Relaxed structures: HgZn3S4

One point defect at a time was put into HgZn3S4: S vacancy (site 6 of 8); Hg-on-Zn antisite (site 1 of 6). The perfect cell has 48 atoms. Its lattice was held, and the atoms relaxed.

HgZn3S4 (P3m1), relaxed in PBEsol (VASP):
{"group": "P3m1", "cell": {"a": 3.861, "c": 25.615}, "sites": [["Hg", "1a", 0, 0, 0.5065], ["Hg", "1c", "2/3", "1/3", 0.1261], ["S", "1a", 0, 0, 0.0816], ["S", "1a", 0, 0, 0.3429], ["S", "1a", 0, 0, 0.604], ["S", "1a", 0, 0, 0.843], ["S", "1b", "1/3", "2/3", 0.4619], ["S", "1b", "1/3", "2/3", 0.9629], ["S", "1c", "2/3", "1/3", 0.2237], ["S", "1c", "2/3", "1/3", 0.7236], ["Zn", "1a", 0, 0, 0.2524], ["Zn", "1a", 0, 0, 0.7526], ["Zn", "1a", 0, 0, 0.9917], ["Zn", "1b", "1/3", "2/3", 0.3718], ["Zn", "1b", "1/3", "2/3", 0.8723], ["Zn", "1c", "2/3", "1/3", 0.6329]]}

A neutral S vacancy (site 6 of 8) in HgZn3S4 (P3m1), 48-atom cell, relaxed in PBEsol (VASP):
47
Lattice="0 6.6872 0 -5.7913 -3.3436 0 0 0 25.615" pbc="T T T"
S -3.841 -0.002 2.023
S -5.762 3.345 2.033
S -1.906 3.348 2.044
Hg -5.768 -1.115 3.208
Hg -3.84 2.224 3.206
Hg -1.911 5.581 3.205
S -1.957 -1.113 5.713
S -3.887 2.232 5.713
S -0.028 2.231 5.713
Zn -3.891 0.002 6.475
Zn -0.031 0.003 6.482
Zn -1.96 3.345 6.487
S -3.913 0.002 8.798
S -0.052 0.003 8.808
S -1.978 3.343 8.817
Zn -3.917 -2.222 9.573
Zn -1.988 1.109 9.587
Zn -0.046 4.46 9.582
S -3.914 -2.224 11.889
S -2.083 1.059 11.903
S -0.048 4.515 11.899
Hg -1.945 3.309 12.985
Hg -0.081 0.092 13.066
Hg -4.026 -0.047 13.152
S -2.025 3.308 15.502
S -0.133 0.062 15.576
S -4.091 -0.072 15.651
Zn -2.062 -1.131 16.168
Zn -3.986 2.21 16.161
Zn -0.269 2.189 16.762
S -3.824 2.311 18.488
S -1.879 5.484 18.494
Zn -1.512 3.016 18.954
Zn -0.032 0.067 19.128
Zn -3.465 0.219 19.321
S -1.786 3.307 21.359
S -5.706 3.385 21.457
S -3.769 0.003 21.551
Zn -5.739 1.131 22.225
Zn -3.714 4.41 22.192
Zn -1.812 1.159 22.292
S -3.781 4.45 24.538
S -5.731 1.123 24.558
S -1.86 1.123 24.602
Zn -3.803 -0.007 25.323
Zn -5.711 3.347 25.337
Zn -1.865 3.356 25.351

A neutral Hg-on-Zn antisite (site 1 of 6) in HgZn3S4 (P3m1), 48-atom cell, relaxed in PBEsol (VASP):
{"group": "P31m", "cell": {"a": 6.687, "c": 25.615}, "sites": [["Hg", "1a", 0, 0, 0.3738], ["Hg", "3c", 0, 0.3437, 0.5086], ["Hg", "3c", 0, 0.6686, 0.1246], ["S", "1a", 0, 0, 0.4709], ["S", "1a", 0, 0, 0.9627], ["S", "2b", "1/3", "2/3", 0.4615], ["S", "2b", "1/3", "2/3", 0.9626], ["S", "3c", 0, 0.3334, 0.8435], ["S", "3c", 0, 0.3347, 0.0805], ["S", "3c", 0, 0.3349, 0.6059], ["S", "3c", 0, 0.3545, 0.3399], ["S", "3c", 0, 0.667, 0.7248], ["S", "3c", 0, 0.6691, 0.2218], ["Zn", "1a", 0, 0, 0.8723], ["Zn", "2b", "1/3", "2/3", 0.3714], ["Zn", "2b", "1/3", "2/3", 0.8723], ["Zn", "3c", 0, 0.3334, 0.9909], ["Zn", "3c", 0, 0.3335, 0.7534], ["Zn", "3c", 0, 0.336, 0.2499], ["Zn", "3c", 0, 0.6674, 0.6344]]}
